Relaxed structures: AuAg8

Biaxial strain was applied to AuAg8 in the (001) plane. Positive strain is tensile. The atoms and the rest of the lattice relaxed, so that the only stress is the imposed one.

AuAg8 (I4/mmm), relaxed in r2SCAN (VASP):
{"group": "I4/mmm", "cell": {"a": 8.734, "c": 4.091}, "sites": [["Ag", "8h", 0.1668, 0.1668, 0.5], ["Ag", "8i", 0, 0.3336, 0], ["Au", "2a", 0, 0, 0]]}

AuAg8 (I4/mmm), relaxed in PBEsol (VASP):
{"group": "I4/mmm", "cell": {"a": 8.612, "c": 4.042}, "sites": [["Ag", "8h", 0.1668, 0.1668, 0.5], ["Ag", "8i", 0, 0.3336, 0], ["Au", "2a", 0, 0, 0]]}

AuAg8 (I4/mmm), +0.5% biaxial strain in the (001) plane, relaxed in r2SCAN (VASP):
{"group": "I4/mmm", "cell": {"a": 8.778, "c": 4.06}, "sites": [["Ag", "8h", 0.1668, 0.1668, 0.5], ["Ag", "8i", 0, 0.3336, 0], ["Au", "2a", 0, 0, 0]]}

AuAg8 (I4/mmm), +0.5% biaxial strain in the (001) plane, relaxed in PBEsol (VASP):
{"group": "I4/mmm", "cell": {"a": 8.655, "c": 4.012}, "sites": [["Ag", "8h", 0.1668, 0.1668, 0.5], ["Ag", "8i", 0, 0.3336, 0], ["Au", "2a", 0, 0, 0]]}

AuAg8 (I4/mmm), +1% biaxial strain in the (001) plane, relaxed in r2SCAN (VASP):
{"group": "I4/mmm", "cell": {"a": 8.822, "c": 4.033}, "sites": [["Ag", "8h", 0.1668, 0.1668, 0.5], ["Ag", "8i", 0, 0.3336, 0], ["Au", "2a", 0, 0, 0]]}

AuAg8 (I4/mmm), +1% biaxial strain in the (001) plane, relaxed in PBEsol (VASP):
{"group": "I4/mmm", "cell": {"a": 8.698, "c": 3.983}, "sites": [["Ag", "8h", 0.1668, 0.1668, 0.5], ["Ag", "8i", 0, 0.3336, 0], ["Au", "2a", 0, 0, 0]]}

AuAg8 (I4/mmm), +1.5% biaxial strain in the (001) plane, relaxed in r2SCAN (VASP):
{"group": "I4/mmm", "cell": {"a": 8.865, "c": 4.003}, "sites": [["Ag", "8h", 0.1668, 0.1668, 0.5], ["Ag", "8i", 0, 0.3336, 0], ["Au", "2a", 0, 0, 0]]}

AuAg8 (I4/mmm), +1.5% biaxial strain in the (001) plane, relaxed in PBEsol (VASP):
{"group": "I4/mmm", "cell": {"a": 8.741, "c": 3.955}, "sites": [["Ag", "8h", 0.1668, 0.1668, 0.5], ["Ag", "8i", 0, 0.3336, 0], ["Au", "2a", 0, 0, 0]]}

AuAg8 (I4/mmm), +1.5% biaxial strain in the (001) plane, other dimensions held, relaxed in r2SCAN (VASP):
{"group": "I4/mmm", "cell": {"a": 8.865, "c": 4.09}, "sites": [["Ag", "8h", 0.1667, 0.1667, 0.5], ["Ag", "8i", 0, 0.3335, 0], ["Au", "2a", 0, 0, 0]]}

AuAg8 (I4/mmm), +1.5% biaxial strain in the (001) plane, other dimensions held, relaxed in PBEsol (VASP):
{"group": "I4/mmm", "cell": {"a": 8.741, "c": 4.042}, "sites": [["Ag", "8h", 0.1666, 0.1666, 0.5], ["Ag", "8i", 0, 0.3335, 0], ["Au", "2a", 0, 0, 0]]}
